Relaxed structures from a DFT study of interstitial Mo in SiC (F-43m)

They can include metastable forms and reference structures, such as a clean host or a free molecule. Learned potentials proposed many of the starting structures, and made any amorphous part.

A periodic cell (C72MoSi72, charge +2), relaxed in r2SCAN:
145
Lattice="-8.7134 -6.535 6.535 -8.7134 -6.535 -6.535 8.7134 -6.535 6.535" pbc="T T T"
Si -6.535 -6.524 -4.346
C -5.445 -9.803 -3.265
C -7.622 -7.624 -3.269
C -5.445 -5.436 -3.265
Si -10.913 -8.719 -2.199
Si -6.535 -8.71 -2.188
Si -8.708 -6.536 -2.189
Si -4.355 -6.524 -2.184
C -14.152 -11.98 -1.076
C -9.783 -11.962 -1.083
C -11.987 -9.804 -1.094
C -7.637 -9.798 -1.108
C -3.269 -9.806 -1.091
C -9.841 -7.613 -1.128
C -5.45 -7.612 -1.101
C -3.267 -5.449 -1.085
Si -8.795 -8.718 -0.084
Si -10.902 -10.889 -0.006
Si -6.566 -10.929 -0.046
Si -2.151 -10.882 -0.026
Si -4.356 -8.696 -0.031
Si -6.53 -6.493 -0.048
Si -2.179 -6.54 0
Si -4.356 -4.354 -0.007
Si -0.026 -4.347 0.03
Si -2.182 -2.183 0.004
Si 0.002 -0.004 0.004
Si -13.073 -13.028 0.052
C -3.217 -12.025 1.036
C -5.493 -9.801 1.003
C -7.75 -7.517 0.965
C -14.153 -14.146 1.105
C -9.763 -14.148 1.133
C -11.973 -11.962 1.112
C -7.628 -11.991 1.084
C 1.09 -11.984 1.089
C -9.819 -9.8 1.075
C -1.086 -9.803 1.089
C -3.27 -7.639 1.092
C 1.087 -7.633 1.098
C -1.099 -5.451 1.098
C -5.452 -5.445 1.08
C -3.272 -3.271 1.09
C 1.093 -3.271 1.095
C -1.081 -1.1 1.088
Si -6.906 -8.788 1.81
Si -4.265 -11.029 2.089
Si -8.758 -10.93 2.149
Si -8.69 -15.254 2.203
Si -13.069 -15.244 2.192
Si -10.895 -13.071 2.193
Si -6.545 -13.087 2.168
Si -2.153 -13.097 2.182
Si -13.068 -10.879 2.191
Si 0.006 -10.893 2.175
Si -10.9 -8.713 2.182
Si -2.146 -8.695 2.177
Si 2.18 -8.718 2.182
Si -4.333 -6.513 2.156
Si 0.006 -6.531 2.179
Si -2.181 -4.354 2.178
Si 2.182 -4.359 2.186
Si 0.003 -2.181 2.182
C -7.713 -9.801 3.223
C -9.795 -16.337 3.278
C -11.981 -14.159 3.273
C -7.612 -14.159 3.285
C -3.278 -14.159 3.255
C -9.811 -11.989 3.277
C -5.446 -12.003 3.27
C -1.079 -11.989 3.262
C -11.976 -9.801 3.277
C -3.178 -9.801 3.316
C 1.085 -9.801 3.263
Mo -5.446 -9.546 3.271
C -9.812 -7.614 3.265
C -1.078 -7.614 3.275
C 3.268 -7.634 3.27
C -5.446 -7.531 3.269
C -3.261 -5.446 3.278
C 1.091 -5.447 3.265
C -1.095 -3.267 3.262
Si 2.177 -10.879 4.348
Si 2.176 -6.547 4.345
Si 0 -4.353 4.341
Si -8.709 -17.424 4.361
Si -10.893 -15.251 4.357
Si -6.526 -15.254 4.366
Si -8.737 -13.097 4.357
Si -4.345 -13.087 4.372
Si -10.896 -10.893 4.364
Si -2.132 -10.93 4.39
Si -8.744 -8.695 4.363
Si 0.009 -8.713 4.358
Si 4.357 -8.718 4.357
Si -6.557 -6.513 4.383
Si -2.13 -6.495 4.354
Si -4.359 -4.357 4.358
Si 4.355 -4.36 4.353
Si -6.626 -11.027 4.45
Si -3.984 -8.788 4.73
C -7.618 -16.341 5.45
C 1.083 -11.962 5.427
C 3.267 -9.802 5.445
C -7.62 -7.639 5.448
C 1.09 -7.627 5.446
C 5.45 -7.633 5.441
C 3.265 -5.46 5.432
C -9.809 -14.17 5.452
C -5.442 -14.162 5.455
C -7.673 -12.025 5.504
C -3.262 -11.99 5.456
C -9.804 -9.804 5.45
C -5.397 -9.801 5.538
C -1.072 -9.801 5.465
C -3.14 -7.517 5.575
Si -6.534 -17.423 6.546
Si -8.708 -15.252 6.535
Si -4.353 -15.254 6.542
Si -2.184 -13.075 6.542
Si 0.012 -10.889 6.545
Si 2.177 -8.719 6.532
Si 4.348 -6.563 6.507
Si 0.007 -6.54 6.533
Si -6.525 -13.098 6.568
Si -4.324 -10.929 6.586
Si -6.534 -8.695 6.571
Si -2.095 -8.717 6.623
C -5.443 -16.337 7.63
C -3.267 -14.162 7.629
C -5.441 -11.994 7.643
C -1.107 -11.962 7.623
C -3.252 -9.797 7.648
C 1.097 -9.804 7.634
C 3.265 -7.627 7.62
Si -4.352 -13.081 8.729
Si -0.046 -13.03 8.721
Si -2.176 -10.888 8.734
Si 2.182 -10.892 8.716
Si 4.35 -8.72 8.709
C -3.267 -11.982 9.809
C 1.084 -11.98 9.797
C 3.268 -9.807 9.805
Si -2.182 -13.066 10.896
C -1.078 -11.986 11.976

A periodic cell (C72MoSi72), relaxed in r2SCAN:
145
Lattice="-8.7134 -6.535 6.535 -8.7134 -6.535 -6.535 8.7134 -6.535 6.535" pbc="T T T"
Si -8.708 -8.716 -4.352
Si -6.536 -6.525 -4.35
C -7.622 -7.621 -3.267
C -5.446 -5.435 -3.267
Si -13.073 -10.887 -2.175
Si -10.898 -8.717 -2.187
Si -6.533 -8.706 -2.182
Si -8.712 -6.534 -2.184
Si -4.356 -6.525 -2.185
C -14.161 -11.966 -1.075
C -9.786 -11.962 -1.087
C -11.983 -9.802 -1.091
C -7.631 -9.796 -1.105
C -3.264 -9.807 -1.102
C -9.82 -7.618 -1.108
C -5.444 -7.607 -1.102
C -3.268 -5.441 -1.09
Si -8.708 -13.066 0.002
Si -13.076 -13.03 0.038
Si -10.894 -10.884 -0.003
Si -6.546 -10.899 -0.02
Si -2.145 -10.887 -0.039
Si -8.748 -8.715 -0.04
Si -4.352 -8.704 -0.019
Si -6.53 -6.495 -0.038
Si -2.188 -6.537 0.001
Si -0.035 -4.351 0.036
Si -4.359 -4.348 -0.009
Si -2.181 -2.182 -0.001
C -3.189 -12.062 1.007
C -5.452 -9.8 0.989
C -7.707 -7.537 1.004
C -9.788 -14.153 1.106
C -14.162 -14.143 1.102
C -11.974 -11.963 1.106
C -7.627 -11.982 1.086
C 1.089 -11.978 1.091
C -9.812 -9.799 1.077
C -1.082 -9.805 1.079
C -3.269 -7.622 1.086
C 1.083 -7.638 1.104
C -5.445 -5.429 1.075
C -1.108 -5.448 1.104
C -3.273 -3.263 1.086
C 1.083 -3.269 1.099
C -1.074 -1.104 1.083
Si -4.219 -11.04 2.032
Si -6.685 -8.571 2.027
Si -13.074 -15.243 2.183
Si -10.894 -13.07 2.185
Si -6.546 -13.087 2.17
Si -2.145 -13.106 2.182
Si -13.069 -10.883 2.186
Si -8.73 -10.898 2.17
Si 0 -10.892 2.176
Si -10.893 -8.71 2.175
Si -2.165 -8.704 2.169
Si 2.176 -8.72 2.183
Si -4.351 -6.516 2.169
Si -0.001 -6.532 2.181
Si 2.18 -4.358 2.179
Si -2.187 -4.347 2.182
C -9.804 -16.337 3.269
C -11.985 -14.157 3.267
C -7.631 -14.173 3.272
C -3.264 -14.171 3.261
C -5.448 -12.08 3.27
C -9.811 -11.99 3.271
C -1.082 -11.989 3.263
C -11.976 -9.801 3.267
C -7.721 -9.798 3.263
Mo -5.447 -9.806 3.267
C -3.172 -9.798 3.272
C 1.083 -9.8 3.266
C -9.812 -7.612 3.264
C -1.083 -7.611 3.269
C 3.265 -7.631 3.265
C -5.444 -7.528 3.267
C -3.263 -5.43 3.27
C 1.089 -5.444 3.263
C -1.09 -3.265 3.264
C 3.265 -3.266 3.267
Si 2.176 -10.881 4.348
Si 4.356 -8.719 4.346
Si 2.174 -6.54 4.347
Si 0.004 -4.347 4.347
Si -10.899 -15.254 4.351
Si -6.534 -15.252 4.361
Si -8.749 -13.108 4.353
Si -4.35 -13.089 4.367
Si -10.893 -10.893 4.358
Si -2.163 -10.899 4.366
Si -8.729 -8.703 4.364
Si -0.002 -8.71 4.357
Si -6.539 -6.517 4.364
Si -2.146 -6.494 4.352
Si 4.353 -4.36 4.352
Si -6.672 -11.04 4.505
Si -4.205 -8.566 4.499
C -7.622 -16.337 5.447
C -3.267 -11.983 5.448
C 1.083 -11.961 5.429
C 3.265 -9.798 5.436
C -7.623 -7.621 5.447
C 1.085 -7.622 5.441
C 5.448 -7.638 5.429
C 3.262 -5.458 5.431
C -9.82 -14.176 5.451
C -5.445 -14.174 5.459
C -7.706 -12.063 5.527
C -9.812 -9.803 5.455
C -5.445 -9.804 5.543
C -1.082 -9.798 5.456
C -3.187 -7.538 5.53
Si -6.536 -17.42 6.542
Si -8.713 -15.254 6.533
Si -4.355 -15.255 6.541
Si -2.186 -13.067 6.532
Si 0 -10.884 6.536
Si 2.172 -8.716 6.525
Si 4.347 -6.569 6.496
Si -8.704 -6.537 6.532
Si -6.529 -13.106 6.571
Si -4.348 -10.899 6.553
Si -6.54 -8.703 6.552
Si -2.146 -8.716 6.573
C -5.445 -16.337 7.632
C -3.268 -14.16 7.624
C -5.444 -11.993 7.636
C -1.107 -11.963 7.62
C -3.263 -9.796 7.638
C 1.09 -9.801 7.623
C 3.261 -7.634 7.609
Si -4.357 -13.077 8.718
Si -0.035 -13.03 8.717
Si -2.185 -10.884 8.721
Si 2.178 -10.887 8.709
Si 0.003 -8.719 8.72
Si 4.351 -8.714 8.707
C -3.273 -11.981 9.802
C 1.084 -11.968 9.799
C 3.266 -9.802 9.801
Si -2.182 -13.067 10.884
Si 0.004 -10.886 10.886
C -1.074 -11.986 11.964

A periodic cell (C72MoSi72, charge +1, atomic moments summing to 0.8 μB), relaxed in r2SCAN:
145
Lattice="-8.7134 -6.535 6.535 -8.7134 -6.535 -6.535 8.7134 -6.535 6.535" pbc="T T T"
Si -6.537 -6.526 -4.35
C -5.446 -9.801 -3.267
C -7.624 -7.624 -3.27
C -5.446 -5.436 -3.268
Si -10.902 -8.722 -2.191
Si -6.535 -8.708 -2.185
Si -8.713 -6.536 -2.188
Si -4.356 -6.525 -2.186
C -14.16 -11.979 -1.083
C -9.785 -11.964 -1.085
C -11.986 -9.805 -1.093
C -7.635 -9.795 -1.106
C -3.267 -9.808 -1.096
C -9.829 -7.617 -1.116
C -5.447 -7.609 -1.103
C -3.266 -5.446 -1.09
Si -8.765 -8.714 -0.056
Si -8.705 -13.068 0.001
Si -13.077 -13.029 0.042
Si -10.897 -10.886 -0.005
Si -6.558 -10.901 -0.026
Si -2.143 -10.886 -0.039
Si -4.354 -8.699 -0.023
Si -6.532 -6.487 -0.05
Si -2.186 -6.539 0.002
Si -4.356 -4.352 -0.009
Si -0.036 -4.351 0.038
Si -2.18 -2.185 0
C -3.193 -12.055 1.009
C -5.483 -9.779 1.008
C -7.733 -7.514 0.976
C -9.778 -14.151 1.113
C -14.159 -14.146 1.101
C -11.974 -11.964 1.106
C -7.622 -11.984 1.089
C 1.089 -11.982 1.088
C -9.815 -9.797 1.073
C -1.084 -9.806 1.081
C -3.269 -7.632 1.09
C 1.084 -7.639 1.103
C -1.106 -5.452 1.104
C -5.447 -5.438 1.075
C -3.271 -3.27 1.087
C 1.087 -3.274 1.098
C -1.074 -1.105 1.083
Si -6.747 -8.589 1.963
Si -4.209 -11.052 2.058
Si -8.704 -15.255 2.19
Si -13.071 -15.242 2.186
Si -10.892 -13.068 2.186
Si -6.545 -13.093 2.169
Si -2.144 -13.108 2.181
Si -13.068 -10.883 2.187
Si -8.735 -10.899 2.155
Si 0.002 -10.894 2.174
Si -10.895 -8.712 2.177
Si -2.155 -8.703 2.172
Si 2.178 -8.721 2.184
Si -4.354 -6.527 2.163
Si 0.003 -6.533 2.183
Si -2.189 -4.356 2.182
Si 2.182 -4.361 2.184
Si 0.003 -2.186 2.183
C -7.705 -9.775 3.225
C -5.472 -7.568 3.241
C -9.8 -16.337 3.273
C -11.981 -14.156 3.269
C -7.625 -14.168 3.278
C -3.266 -14.17 3.258
C -5.443 -12.064 3.276
C -9.804 -11.984 3.27
C -1.083 -11.989 3.262
C -11.975 -9.802 3.27
Mo -5.451 -9.765 3.266
C -3.174 -9.8 3.295
C 1.083 -9.8 3.263
C -9.812 -7.612 3.262
C -1.082 -7.614 3.272
C 3.268 -7.633 3.269
C -3.27 -5.445 3.272
C 1.092 -5.447 3.266
C -1.094 -3.271 3.263
Si 2.176 -10.88 4.345
Si 0.002 -4.351 4.346
Si -10.897 -15.253 4.353
Si -6.531 -15.255 4.362
Si -8.747 -13.105 4.353
Si -4.342 -13.098 4.372
Si -10.892 -10.894 4.359
Si -2.147 -10.91 4.381
Si -8.732 -8.7 4.359
Si 0.003 -8.711 4.358
Si 4.358 -8.721 4.351
Si -6.548 -6.527 4.36
Si -2.141 -6.495 4.352
Si 2.177 -6.542 4.35
Si -4.362 -4.357 4.358
Si 4.353 -4.36 4.353
Si -6.641 -11.061 4.513
Si -4.138 -8.643 4.575
C -7.62 -16.34 5.447
C 1.08 -11.959 5.422
C 3.267 -9.803 5.438
C -7.62 -7.633 5.446
C 1.089 -7.625 5.445
C 5.451 -7.638 5.432
C 3.264 -5.453 5.437
C -9.817 -14.174 5.451
C -5.443 -14.172 5.459
C -7.7 -12.056 5.526
C -3.265 -11.986 5.451
C -9.805 -9.805 5.45
C -5.417 -9.803 5.542
C -1.077 -9.797 5.46
C -3.174 -7.529 5.543
Si -6.536 -17.425 6.54
Si -8.711 -15.254 6.532
Si -4.354 -15.258 6.543
Si -2.185 -13.07 6.535
Si 0.005 -10.885 6.539
Si 2.176 -8.72 6.527
Si 4.347 -6.571 6.497
Si -8.705 -6.54 6.532
Si -6.525 -13.109 6.576
Si -4.331 -10.91 6.571
Si -6.54 -8.704 6.561
Si -2.129 -8.716 6.588
C -5.445 -16.34 7.63
C -3.267 -14.161 7.626
C -5.441 -11.994 7.638
C -1.111 -11.959 7.619
C -3.257 -9.795 7.643
C 1.093 -9.803 7.627
C 3.265 -7.634 7.613
Si -4.354 -13.08 8.723
Si -0.045 -13.023 8.715
Si -2.182 -10.884 8.726
Si 2.181 -10.89 8.71
Si 4.353 -8.72 8.707
C -3.27 -11.981 9.806
C 1.084 -11.973 9.795
C 3.267 -9.804 9.802
Si -2.182 -13.068 10.888
Si 0.007 -10.888 10.888
C -1.073 -11.987 11.966

A periodic cell (C72MoSi72, charge +3, atomic moments summing to 0.8 μB), relaxed in r2SCAN:
145
Lattice="-8.7134 -6.535 6.535 -8.7134 -6.535 -6.535 8.7134 -6.535 6.535" pbc="T T T"
Si -8.715 -6.537 -6.527
Si -6.535 -6.528 -4.348
C -7.621 -7.627 -3.269
C -5.445 -5.442 -3.265
Si -13.069 -10.89 -2.175
Si -10.917 -8.721 -2.203
Si -6.533 -8.714 -2.189
Si -8.708 -6.537 -2.191
Si -4.354 -6.529 -2.184
C -14.147 -11.978 -1.071
C -9.784 -11.968 -1.083
C -11.984 -9.806 -1.092
C -7.633 -9.801 -1.103
C -3.269 -9.81 -1.089
C -9.847 -7.613 -1.137
C -5.451 -7.621 -1.096
C -3.267 -5.451 -1.086
Si -6.566 -10.944 -0.05
Si -8.809 -8.719 -0.098
Si -10.901 -10.895 -0.005
Si -2.154 -10.887 -0.024
Si -4.345 -8.694 -0.033
Si -6.531 -6.5 -0.048
Si -2.175 -6.537 -0.005
Si -4.356 -4.351 -0.012
Si -0.022 -4.351 0.028
Si -2.181 -2.185 0.004
Si -13.071 -13.035 0.052
C -3.223 -12.028 1.04
C -5.472 -9.816 1.036
C -7.758 -7.53 0.955
C -14.151 -14.156 1.1
C -9.754 -14.147 1.142
C -11.972 -11.967 1.112
C -7.625 -11.995 1.085
C 1.091 -11.986 1.09
C -9.812 -9.803 1.079
C -1.089 -9.807 1.089
C -3.27 -7.636 1.092
C 1.086 -7.636 1.098
C -1.097 -5.453 1.096
C -5.455 -5.443 1.075
C -3.27 -3.275 1.089
C 1.094 -3.274 1.092
C -1.081 -1.103 1.088
Si -6.96 -8.852 1.754
Si -4.276 -11.035 2.097
Si -8.76 -10.945 2.147
Si -4.317 -6.481 2.138
Si -8.685 -15.256 2.207
Si -13.069 -15.249 2.193
Si -10.894 -13.072 2.195
Si -6.545 -13.093 2.166
Si -2.155 -13.101 2.18
Si -13.068 -10.883 2.191
Si 0.007 -10.894 2.174
Si -10.901 -8.718 2.183
Si -2.146 -8.695 2.167
Si 2.18 -8.72 2.183
Si 0.005 -6.536 2.178
Si -2.175 -4.353 2.177
Si 2.181 -4.362 2.187
Si 0.004 -2.183 2.182
C -7.676 -9.817 3.244
C -9.797 -16.337 3.276
C -11.981 -14.162 3.273
C -7.607 -14.16 3.288
C -3.282 -14.16 3.251
C -9.807 -11.989 3.281
C -5.445 -11.983 3.27
C -1.082 -11.99 3.258
C -11.976 -9.804 3.276
C -3.216 -9.818 3.295
C 1.086 -9.804 3.263
Mo -5.447 -9.377 3.268
C -9.805 -7.625 3.264
C -1.084 -7.625 3.275
C 3.269 -7.634 3.269
C -5.446 -7.46 3.268
C 1.089 -5.451 3.265
C -3.255 -5.445 3.28
C -1.091 -3.268 3.264
C 3.269 -3.273 3.27
Si 2.178 -10.883 4.348
Si 2.175 -6.55 4.344
Si -0.001 -4.359 4.341
Si -8.714 -17.423 4.362
Si -10.893 -15.253 4.356
Si -6.525 -15.259 4.368
Si -8.734 -13.101 4.359
Si -4.344 -13.093 4.373
Si -6.614 -11.034 4.441
Si -10.897 -10.894 4.365
Si -2.13 -10.944 4.392
Si -8.744 -8.694 4.373
Si 0.011 -8.718 4.356
Si 4.357 -8.72 4.356
Si -6.573 -6.481 4.401
Si -2.13 -6.503 4.354
Si 4.358 -4.363 4.351
Si -3.927 -8.852 4.787
C 1.084 -11.968 5.427
C -9.801 -9.807 5.45
C 3.266 -9.803 5.443
C -7.619 -7.636 5.447
C 1.089 -7.63 5.444
C 5.452 -7.637 5.44
C 3.268 -5.461 5.433
C -7.619 -16.344 5.45
C -9.808 -14.172 5.451
C -5.442 -14.163 5.455
C -7.667 -12.027 5.498
C -3.264 -11.994 5.454
C -5.417 -9.816 5.501
C -1.077 -9.804 5.461
C -3.13 -7.529 5.585
Si -8.708 -15.255 6.535
Si -4.352 -15.257 6.543
Si -2.182 -13.08 6.544
Si 0.013 -10.895 6.545
Si 2.176 -8.722 6.531
Si 4.35 -6.568 6.506
Si 0.007 -6.545 6.53
Si -6.534 -17.421 6.551
Si -6.526 -13.103 6.568
Si -4.323 -10.942 6.59
Si -6.543 -8.694 6.572
Si -2.079 -8.718 6.637
C -5.442 -16.338 7.631
C -3.265 -14.165 7.629
C -5.443 -11.996 7.64
C -1.105 -11.968 7.622
C -3.255 -9.8 7.643
C 1.095 -9.806 7.631
C 3.267 -7.629 7.62
Si -4.351 -13.085 8.73
Si -0.046 -13.038 8.72
Si -2.174 -10.894 8.733
Si 2.181 -10.89 8.714
Si 4.35 -8.724 8.706
C -3.264 -11.986 9.809
C 1.08 -11.979 9.794
C 3.269 -9.81 9.805
Si -2.18 -13.072 10.896
C -1.079 -11.988 11.977

A periodic cell (C36MoSi36, charge +4), relaxed in r2SCAN:
73
Lattice="0 -4.3567 8.7134 8.7134 0 4.3567 -4.3567 8.7134 0" pbc="T T T"
C 1.075 1.074 1.109
C -1.148 3.267 1.069
Si -0.108 2.118 2.106
Si 2.15 -0.018 2.195
Si -2.211 4.341 2.189
Si -0.036 6.549 2.174
C 0.835 3.421 3.051
C -1.193 5.517 3.25
C 1.056 -1.075 3.286
C 3.304 1.023 3.273
C -1.104 1.08 3.296
C 3.278 5.404 3.278
C 1.081 7.604 3.258
Mo 2.072 4.085 4.284
Si -0.022 -0.013 4.374
Si 4.382 -0.049 4.388
Si 8.704 -0.005 4.362
Si 6.529 2.137 4.355
Si 4.574 4.346 4.371
Si -0.328 4.421 4.366
Si -2.248 6.57 4.385
Si 2.182 6.67 4.362
Si 2.393 1.836 4.608
C 3.259 -1.111 5.468
C 1.064 1.026 5.523
C 5.457 1.058 5.466
C -1.132 3.241 5.486
C -3.279 5.442 5.477
C 1.079 5.414 5.476
C 5.454 5.471 5.476
C 3.271 7.629 5.474
C 3.389 3.207 5.587
Si -0.02 -2.192 6.555
Si 4.298 -2.17 6.602
Si 2.167 -0.056 6.609
Si 6.531 -0.018 6.565
Si 4.439 2.108 6.637
Si -0.011 2.173 6.564
Si -2.218 4.352 6.57
Si 4.352 6.541 6.564
Si 2.178 4.368 6.777
C 5.45 -1.123 7.633
C -1.116 1.092 7.623
C -1.106 5.421 7.646
C 1.062 -1.121 7.659
C 3.264 1.063 7.66
C -3.295 3.24 7.651
C 1.061 3.26 7.663
C 5.466 3.256 7.677
C 3.29 5.463 7.685
Si 2.143 -2.214 8.718
Si -0.054 -0.013 8.687
Si 4.364 -0.026 8.72
Si 6.522 2.15 8.741
Si -2.17 2.189 8.723
Si 2.179 2.188 8.707
Si 6.528 -2.174 8.763
Si 4.376 4.343 8.758
Si -0.024 4.359 8.756
C 1.024 1.143 9.726
C 5.434 -3.275 9.821
C 3.261 -1.13 9.785
C 7.619 -1.094 9.823
C 5.435 1.059 9.819
C 3.255 3.247 9.82
C -1.112 3.274 9.817
Si 2.135 0.043 10.591
Si 4.352 -2.198 10.907
Si 6.545 -0.01 10.89
Si 4.389 2.187 10.863
Si 2.176 4.358 10.895
C 7.615 -3.291 11.993
C 5.466 -1.126 11.972

A periodic cell (C36MoSi36, charge +2), relaxed in r2SCAN:
73
Lattice="0 -4.3567 8.7134 8.7134 0 4.3567 -4.3567 8.7134 0" pbc="T T T"
C 1.1 1.094 1.091
C -1.086 3.239 1.11
Si 2.183 0.012 2.178
Si 0.006 2.168 2.186
Si -2.165 4.33 2.197
Si 2.166 4.325 2.179
Si 0.041 6.53 2.194
C 1.088 -1.067 3.242
C -1.081 1.061 3.239
C 3.272 1.083 3.26
C 1.095 3.244 3.255
C -1.081 5.441 3.261
C 3.22 5.415 3.291
C 1.106 7.628 3.275
Si 4.36 0.002 4.349
Si 2.196 2.174 4.338
Si 0.075 4.393 4.313
Si -2.173 6.576 4.307
Si -0.005 -0.003 4.351
Si 8.641 0.073 4.417
Si 6.522 2.176 4.375
Si 4.361 4.358 4.358
Si 2.177 6.547 4.366
C 3.28 -1.098 5.429
C 1.118 1.061 5.415
C 5.439 1.081 5.447
C 3.26 3.266 5.431
C -3.31 5.538 5.375
C 3.267 7.617 5.448
C -1.002 3.424 5.465
C 5.437 5.41 5.491
C 1.106 5.453 5.452
Si -0.017 -2.158 6.533
Si 4.391 -2.154 6.52
Si 2.192 -0.034 6.524
Si 6.523 -0.014 6.518
Si 4.327 2.165 6.509
Si 2.199 4.365 6.524
Si -2.111 4.728 6.45
Si 4.357 6.543 6.542
Si 0.195 2.094 6.6
Mo -2.239 2.363 6.597
C 1.112 -1.123 7.62
C 5.459 -1.09 7.61
C 3.252 1.071 7.611
C 1.118 3.283 7.63
C 5.409 3.263 7.604
C -3.373 3.434 7.624
C 3.269 5.448 7.612
C -0.978 0.963 7.673
C -1.038 5.527 7.665
Si 6.418 2.061 8.527
Si 2.185 -2.172 8.737
Si 6.533 -2.19 8.697
Si 4.312 -0.065 8.674
Si 2.168 2.159 8.698
Si 0.015 4.368 8.713
Si 4.346 4.369 8.702
Si 0.051 -0.078 8.751
Si -2.013 2.014 8.946
C 5.445 -3.258 9.798
C 3.255 -1.1 9.816
C 7.621 -1.097 9.783
C 5.381 0.964 9.76
C 1.105 1.072 9.808
C -1.043 3.283 9.835
C 3.215 3.29 9.765
Si 4.101 2.079 10.787
Si 4.349 -2.189 10.89
Si 6.528 -0.131 10.894
Si 2.159 4.378 10.892
C 7.607 -3.246 11.973
C 5.432 -1.105 11.998

A periodic cell (C36MoSi36, charge +3, atomic moments summing to 0.6 μB), relaxed in r2SCAN:
73
Lattice="0 -4.3567 8.7134 8.7134 0 4.3567 -4.3567 8.7134 0" pbc="T T T"
C 1.146 1.112 1.043
C -1.072 3.264 1.041
Mo -0.095 -0.313 2.035
Si 0.025 2.306 2.144
Si 0.008 6.51 2.135
Si 2.398 0.008 2.155
Si -2.131 4.319 2.17
C -1.068 1.117 3.236
C -1.052 5.42 3.249
C 1.045 7.635 3.202
C 1.273 -1.146 3.349
C 3.3 1.129 3.26
C 1.117 3.282 3.256
C 3.275 5.442 3.253
Si 2.085 6.489 4.237
Si 4.348 -0.001 4.33
Si 2.195 2.196 4.344
Si 6.529 2.201 4.318
Si 0.024 4.348 4.349
Si 4.351 4.354 4.342
Si -2.076 6.473 4.415
Si 0.013 0.02 4.508
C 3.014 7.764 5.185
C 5.372 1.164 5.396
C -1.059 3.248 5.419
C 3.256 3.293 5.431
C 5.498 5.395 5.423
C 1.098 5.451 5.441
C 3.309 -1.089 5.459
C 1.128 1.108 5.454
C -3.243 5.425 5.452
Si 0.028 -2.152 6.491
Si 2.217 0.002 6.535
Si 6.251 0.079 6.534
Si 0.017 2.187 6.541
Si 4.314 2.223 6.526
Si -2.142 4.343 6.514
Si 2.178 4.353 6.522
Si 0.012 6.528 6.528
Si 4.583 6.192 6.783
C 1.107 -1.09 7.601
C 5.418 -1.096 7.641
C -1.081 1.095 7.606
C 3.277 1.101 7.617
C -3.249 3.244 7.579
C 1.101 3.27 7.607
C 5.459 3.258 7.611
C -1.072 5.438 7.606
C 3.257 5.367 7.69
Si -4.321 4.469 8.408
Si 6.549 -2.169 8.702
Si 2.24 -2.143 8.665
Si 0.02 0.011 8.677
Si 4.343 0.018 8.719
Si -2.165 2.173 8.695
Si 2.181 2.178 8.7
Si 6.518 2.193 8.727
Si 0.032 4.364 8.677
Si 4.369 4.303 8.761
C 5.442 -3.249 9.769
C 3.278 -1.08 9.795
C 7.624 -1.08 9.796
C 1.1 1.077 9.778
C 5.458 1.087 9.789
C -1.05 3.249 9.752
C 3.264 3.241 9.814
Si 2.15 4.359 10.834
Si 4.387 -2.149 10.867
Si 2.194 0.006 10.865
Si 6.537 0.015 10.892
Si 4.351 2.158 10.872
C 7.585 -3.204 11.868
C 5.45 -1.067 11.963

A periodic cell (C36MoSi36, charge +3, net moment 1 μB), relaxed in HSE06:
73
Lattice="0 -4.3567 8.7134 8.7134 0 4.3567 -4.3567 8.7134 0" pbc="T T T"
C 1.078 1.065 1.08
C -1.109 3.246 1.079
Si 2.189 -0.008 2.146
Si -0.005 2.171 2.143
Si -2.185 4.378 2.119
Si 0.002 6.529 2.162
C 1.129 -1.146 3.204
C -1.127 1.056 3.217
C 1.067 3.241 3.243
C -1.099 5.429 3.232
C 3.258 5.433 3.249
C 3.245 1.065 3.261
C 1.081 7.609 3.253
Si 0.071 -0.159 4.26
Si 4.341 -0.028 4.334
Si 2.164 2.176 4.313
Si 0.03 4.388 4.298
Si 4.324 4.362 4.349
Si -2.161 6.499 4.343
Si 2.17 6.525 4.334
Si 6.526 2.138 4.366
C 3.264 -1.12 5.429
C 5.415 1.065 5.433
Mo -1.1 1.498 5.43
C 3.205 3.273 5.399
C -1.102 3.402 5.425
C -3.282 5.447 5.424
C 1.087 5.438 5.433
C 5.439 5.447 5.401
C 3.259 7.608 5.42
C 1.114 1.058 5.454
Si 4.253 2.165 6.429
Si -0.003 -2.199 6.542
Si 2.2 -0.072 6.544
Si 6.491 -0.067 6.484
Si 2.197 4.391 6.518
Si -0.01 6.506 6.518
Si 4.348 6.516 6.491
Si -2.221 4.396 6.561
Si 0.419 2.034 6.945
C 5.301 3.352 7.477
C 1.09 -1.124 7.623
C 5.426 -1.117 7.608
C 3.257 1.074 7.615
C -3.26 3.256 7.619
C -1.083 5.432 7.626
C 3.262 5.473 7.61
C -1.065 1.064 7.65
C 1.221 3.354 7.747
Si 6.101 2.03 8.281
Si 2.174 -2.208 8.716
Si 6.507 -2.189 8.696
Si 0.028 -0.059 8.74
Si 4.317 -0.068 8.685
Si -2.181 2.197 8.717
Si 0 4.381 8.746
Si 4.317 4.39 8.707
Si 2.263 2.168 8.8
C 5.446 -3.261 9.818
C 3.254 -1.115 9.8
C 7.614 -1.09 9.797
C 1.097 1.074 9.798
C 5.4 1.064 9.775
C -1.077 3.26 9.787
C 3.304 3.28 9.832
Si 4.325 -2.211 10.888
Si 2.178 -0.02 10.885
Si 4.35 2.187 10.913
Si 2.171 4.354 10.901
Si 6.447 -0.153 10.97
C 7.615 -3.275 11.977
C 5.388 -1.144 12.023
Si 4.347 4.346 13.06
